Relaxed structures: Cd3In2O6

In Cd3In2O6, one In atom in 6 (5-fold site) was replaced by Mg, Ga or Pb. All runs used one cell of 33 atoms, in which the atoms and the lattice relaxed.

Cd3In2O6 (R3m), relaxed in r2SCAN+rVV10:
{"group": "R3m", "cell": {"a": 3.543, "c": 44.983}, "sites": [["Cd", "3a", 0, 0, 0.1335], ["Cd", "3a", 0, 0, 0.2616], ["Cd", "3a", 0, 0, 0.735], ["In", "3a", 0, 0, 0.8642], ["In", "3a", 0, 0, 0.9983], ["O", "3a", 0, 0, 0.085], ["O", "3a", 0, 0, 0.1975], ["O", "3a", 0, 0, 0.3101], ["O", "3a", 0, 0, 0.6865], ["O", "3a", 0, 0, 0.8165], ["O", "3a", 0, 0, 0.9118]]}

Mg substituting for In (5-fold site) in Cd3In2O6 (R3m), 1 in 6, spin-polarized, relaxed in r2SCAN:
33
Lattice="5.2822 -3.0497 0 5.2824 3.0501 0 -1.7608 1.0166 15.0467" pbc="T T T"
O 3.523 -2.032 0.909
O 1.761 1.015 0.909
O 5.281 1.018 0.901
Cd 3.522 -2.033 3.094
Cd 1.761 1.016 3.094
Cd 5.282 1.017 3.078
O 3.525 0.002 3.872
O 7.04 0.002 3.869
O 5.283 3.046 3.872
Cd 3.549 0.015 6.078
Cd 7.016 0.016 6.075
Cd 5.283 3.019 6.078
O 1.761 1.017 6.726
O 8.803 1.016 6.726
O 5.283 1.016 6.799
In 3.521 -2.033 8.921
O 3.574 0.03 8.886
O 6.99 0.031 8.888
In 1.761 1.017 8.921
Mg 5.282 1.017 8.926
O 5.282 2.99 8.886
O 5.282 1.017 11.019
O 3.521 -2.033 11.092
O 1.761 1.017 11.092
Cd 3.551 0.017 11.774
Cd 7.013 0.017 11.773
Cd 5.282 3.016 11.774
O 3.523 0 13.982
O 7.04 0.002 13.982
O 5.283 3.049 13.982
In 3.521 -2.032 14.953
In 1.76 1.016 14.953
In 5.283 1.016 14.961

Mg substituting for In (5-fold site) in Cd3In2O6 (R3m), 1 in 6, spin-polarized, relaxed in PBEsol:
33
Lattice="5.2756 -3.0459 -0.0002 5.2755 3.0458 -0.0001 -1.7588 1.0155 14.9946" pbc="T T T"
O 3.518 -2.03 0.909
O 1.758 1.014 0.91
O 5.274 1.016 0.901
Cd 3.518 -2.03 3.085
Cd 1.758 1.014 3.085
Cd 5.274 1.016 3.071
O 7.031 0.002 3.85
O 3.52 0.002 3.855
O 5.275 3.042 3.855
Cd 7.006 0.016 6.049
Cd 3.545 0.016 6.055
Cd 5.276 3.013 6.055
O 1.759 1.016 6.692
O 8.792 1.015 6.692
O 5.277 1.014 6.769
In 3.517 -2.031 8.888
O 3.568 0.03 8.86
O 6.982 0.03 8.864
In 1.758 1.015 8.888
Mg 5.276 1.015 8.892
O 5.275 2.986 8.86
O 5.275 1.016 10.99
O 3.517 -2.03 11.064
O 1.759 1.015 11.064
Cd 3.546 0.017 11.733
Cd 7.005 0.017 11.732
Cd 5.276 3.012 11.733
O 3.519 0.001 13.931
O 7.03 0.002 13.93
O 5.276 3.044 13.931
In 3.516 -2.029 14.9
In 1.757 1.015 14.901
In 5.276 1.015 14.91

Mg substituting for In (5-fold site) in Cd3In2O6 (R3m), 1 in 6, spin-polarized, relaxed in r2SCAN+rVV10:
33
Lattice="5.2639 -3.0391 0.0004 5.2659 3.0424 0.0002 -1.7539 1.0126 14.9801" pbc="T T T"
O 3.511 -2.026 0.907
O 1.756 1.012 0.907
O 5.264 1.016 0.898
Cd 3.511 -2.026 3.083
Cd 1.756 1.012 3.083
Cd 5.265 1.016 3.066
O 3.515 0.003 3.855
O 7.018 0.004 3.852
O 5.267 3.038 3.855
Cd 6.993 0.018 6.049
Cd 3.539 0.016 6.054
Cd 5.267 3.009 6.054
O 1.756 1.016 6.692
O 8.774 1.015 6.692
O 5.267 1.014 6.771
O 3.563 0.032 8.842
O 6.965 0.034 8.846
O 5.266 2.981 8.842
In 3.508 -2.026 8.882
In 1.754 1.015 8.882
Mg 5.264 1.016 8.886
O 3.509 -2.026 11.045
O 1.755 1.014 11.045
O 5.264 1.016 10.965
Cd 3.541 0.018 11.722
Cd 6.989 0.02 11.722
Cd 5.266 3.007 11.722
O 3.513 0 13.922
O 7.018 0.003 13.921
O 5.268 3.04 13.922
In 3.51 -2.025 14.888
In 1.755 1.013 14.888
In 5.268 1.014 14.896

Ga substituting for In (5-fold site) in Cd3In2O6 (R3m), 1 in 6, relaxed in r2SCAN:
33
Lattice="5.2645 -3.0394 -0.0003 5.2644 3.0393 -0.0001 -1.7554 1.0135 15.0572" pbc="T T T"
O 3.513 -2.025 0.9
O 1.755 1.01 0.9
O 5.261 1.015 0.885
Cd 3.511 -2.025 3.094
Cd 1.755 1.011 3.095
Cd 5.263 1.014 3.067
O 3.516 0.004 3.885
O 7.012 0.004 3.879
O 5.264 3.032 3.885
Cd 3.544 0.02 6.073
Cd 6.984 0.02 6.067
Cd 5.264 2.999 6.073
O 1.755 1.015 6.803
O 8.773 1.012 6.803
O 5.266 1.012 6.931
In 3.509 -2.026 8.924
O 3.63 0.07 8.929
O 6.899 0.07 8.931
In 1.755 1.014 8.924
Ga 5.264 1.013 8.925
O 5.264 2.901 8.929
O 5.263 1.014 10.924
O 3.51 -2.026 11.047
O 1.755 1.013 11.047
Cd 3.543 0.019 11.775
Cd 6.985 0.02 11.774
Cd 5.264 3.001 11.775
O 3.514 0.001 13.971
O 7.012 0.004 13.97
O 5.266 3.035 13.971
In 3.509 -2.024 14.953
In 1.752 1.012 14.953
In 5.266 1.012 14.968

Ga substituting for In (5-fold site) in Cd3In2O6 (R3m), 1 in 6, relaxed in PBEsol:
33
Lattice="5.2617 -3.0378 -0.0002 5.2616 3.0378 -0.0001 -1.7544 1.0129 14.9964" pbc="T T T"
O 3.511 -2.024 0.902
O 1.754 1.009 0.902
O 5.259 1.014 0.888
Cd 3.509 -2.024 3.084
Cd 1.754 1.011 3.085
Cd 5.26 1.013 3.06
O 3.514 0.004 3.865
O 7.009 0.004 3.86
O 5.262 3.031 3.865
Cd 3.541 0.02 6.045
Cd 6.982 0.02 6.04
Cd 5.261 2.999 6.045
O 1.754 1.014 6.762
O 8.768 1.012 6.762
O 5.263 1.012 6.888
In 3.507 -2.025 8.887
O 3.625 0.068 8.886
O 6.897 0.068 8.889
In 1.754 1.013 8.888
Ga 5.261 1.013 8.889
O 5.261 2.902 8.886
O 5.26 1.013 10.888
O 3.508 -2.025 11.011
O 1.754 1.013 11.011
Cd 3.54 0.019 11.732
Cd 6.982 0.019 11.731
Cd 5.261 3 11.732
O 3.512 0.001 13.916
O 7.009 0.004 13.915
O 5.263 3.033 13.916
In 3.507 -2.023 14.896
In 1.752 1.012 14.896
In 5.263 1.012 14.911

Ga substituting for In (5-fold site) in Cd3In2O6 (R3m), 1 in 6, relaxed in r2SCAN+rVV10:
33
Lattice="5.2462 -3.0289 -0.0003 5.2461 3.0287 -0.0002 -1.7494 1.01 15.0122" pbc="T T T"
O 3.501 -2.018 0.898
O 1.749 1.006 0.898
O 5.243 1.011 0.882
Cd 3.499 -2.018 3.084
Cd 1.749 1.008 3.084
Cd 5.244 1.011 3.055
O 3.504 0.004 3.873
O 6.988 0.004 3.866
O 5.246 3.021 3.873
Cd 6.959 0.021 6.045
Cd 3.533 0.021 6.052
Cd 5.246 2.988 6.052
O 1.748 1.011 6.781
O 8.742 1.009 6.781
O 5.247 1.009 6.912
In 3.497 -2.019 8.897
O 3.616 0.069 8.902
O 6.875 0.069 8.906
In 1.748 1.01 8.897
Ga 5.246 1.01 8.899
O 5.246 2.891 8.902
O 5.245 1.01 10.89
O 3.497 -2.019 11.016
O 1.748 1.01 11.016
Cd 3.531 0.02 11.743
Cd 6.96 0.02 11.741
Cd 5.246 2.99 11.743
O 3.502 0.001 13.93
O 6.987 0.004 13.929
O 5.247 3.024 13.93
In 3.497 -2.017 14.908
In 1.746 1.009 14.908
In 5.247 1.009 14.924

Ga substituting for In (5-fold site) in Cd3In2O6 (R3m), 1 in 6, relaxed in HSE06:
33
Lattice="5.2615 -3.0377 -0.0002 5.2614 3.0375 -0.0001 -1.7543 1.0128 15.0487" pbc="T T T"
O 3.51 -2.024 0.899
O 1.754 1.01 0.899
O 5.259 1.014 0.886
Cd 3.509 -2.024 3.094
Cd 1.753 1.011 3.094
Cd 5.26 1.013 3.069
O 3.514 0.004 3.88
O 7.009 0.004 3.876
O 5.261 3.03 3.88
Cd 3.539 0.018 6.07
Cd 6.983 0.018 6.066
Cd 5.261 3.001 6.07
O 1.754 1.013 6.8
O 8.768 1.012 6.8
O 5.262 1.012 6.918
In 3.507 -2.025 8.919
O 3.625 0.068 8.923
O 6.898 0.068 8.925
In 1.754 1.013 8.919
Ga 5.261 1.012 8.92
O 5.261 2.902 8.923
O 5.261 1.013 10.927
O 3.508 -2.025 11.04
O 1.754 1.012 11.04
Cd 3.538 0.018 11.767
Cd 6.984 0.018 11.766
Cd 5.261 3.002 11.767
O 3.512 0.001 13.963
O 7.008 0.004 13.963
O 5.263 3.033 13.963
In 3.507 -2.023 14.946
In 1.752 1.012 14.946
In 5.263 1.012 14.959

Pb substituting for In (5-fold site) in Cd3In2O6 (R3m), 1 in 6, relaxed in r2SCAN:
33
Lattice="5.3631 -3.0964 -0.0011 5.3621 3.0947 -0.0005 -1.7899 1.0334 15.1024" pbc="T T T"
O 1.788 1.032 0.892
O 5.363 1.03 0.898
O 8.937 1.03 0.891
Cd 1.786 1.033 3.083
Cd 5.362 1.031 3.095
Cd 8.936 1.031 3.082
O -0.001 0.003 3.833
O 3.572 -0.001 3.833
O 7.151 -0.002 3.834
Cd -0.002 0.032 6.013
Cd 3.547 -0.015 6.012
Cd 7.175 -0.015 6.013
O 5.361 1.032 6.746
O 3.575 -2.063 6.794
O 1.786 1.032 6.795
In 3.574 -2.063 8.949
O -0.002 0.043 8.948
O 3.537 -0.02 8.947
O 7.185 -0.021 8.945
In 1.786 1.032 8.949
Pb 5.361 1.032 8.948
O 3.574 -2.064 11.101
O 1.786 1.032 11.102
O 5.362 1.031 11.147
Cd -0.001 0.031 11.887
Cd 3.548 -0.015 11.887
Cd 7.175 -0.016 11.886
O -0.003 0.002 14.065
O 3.572 0.001 14.065
O 7.15 -0.001 14.065
In 1.786 1.033 15.042
In 5.36 1.033 15.034
In 8.936 1.03 15.041

Pb substituting for In (5-fold site) in Cd3In2O6 (R3m), 1 in 6, relaxed in PBEsol:
33
Lattice="5.3592 -3.0941 -0.0012 5.3586 3.0932 -0.0006 -1.7889 1.0328 15.0317" pbc="T T T"
O 1.786 1.032 0.892
O 5.36 1.03 0.898
O 8.931 1.03 0.891
Cd 1.786 1.032 3.074
Cd 5.359 1.031 3.083
Cd 8.93 1.031 3.073
O -0.001 0.002 3.812
O 3.57 -0.001 3.811
O 7.146 -0.001 3.813
Cd -0.002 0.031 5.982
Cd 3.544 -0.014 5.981
Cd 7.17 -0.015 5.982
O 5.357 1.032 6.706
O 3.572 -2.061 6.751
O 1.784 1.031 6.752
In 3.571 -2.062 8.905
O -0.002 0.041 8.902
O 3.536 -0.019 8.901
O 7.178 -0.02 8.899
In 1.784 1.032 8.906
Pb 5.357 1.032 8.905
O 3.571 -2.062 11.056
O 1.785 1.032 11.056
O 5.358 1.031 11.101
Cd -0.002 0.031 11.834
Cd 3.545 -0.015 11.834
Cd 7.171 -0.015 11.833
O -0.003 0.001 14
O 3.57 0.002 13.999
O 7.145 0 13.999
In 1.785 1.033 14.975
In 5.356 1.032 14.967
In 8.929 1.031 14.974

Pb substituting for In (5-fold site) in Cd3In2O6 (R3m), 1 in 6, relaxed in r2SCAN+rVV10:
33
Lattice="5.3457 -3.0864 -0.0014 5.3441 3.0835 -0.0007 -1.7849 1.0305 15.0453" pbc="T T T"
O 1.781 1.029 0.889
O 5.345 1.026 0.895
O 8.907 1.026 0.887
Cd 1.78 1.029 3.072
Cd 5.344 1.027 3.082
Cd 8.906 1.026 3.07
O -0.002 0.003 3.817
O 3.56 -0.001 3.816
O 7.127 -0.002 3.818
Cd -0.002 0.031 5.988
Cd 3.535 -0.014 5.988
Cd 7.15 -0.016 5.989
O 5.343 1.028 6.72
O 3.563 -2.056 6.767
O 1.78 1.028 6.768
In 3.562 -2.056 8.914
O -0.003 0.041 8.914
O 3.526 -0.019 8.913
O 7.159 -0.021 8.911
In 1.779 1.029 8.915
Pb 5.343 1.028 8.913
O 3.563 -2.057 11.06
O 1.78 1.028 11.06
O 5.344 1.027 11.105
Cd -0.002 0.03 11.843
Cd 3.536 -0.015 11.843
Cd 7.151 -0.016 11.842
O -0.003 0.002 14.014
O 3.56 0.001 14.013
O 7.126 -0.002 14.012
In 1.78 1.03 14.986
In 5.341 1.029 14.977
In 8.905 1.027 14.985
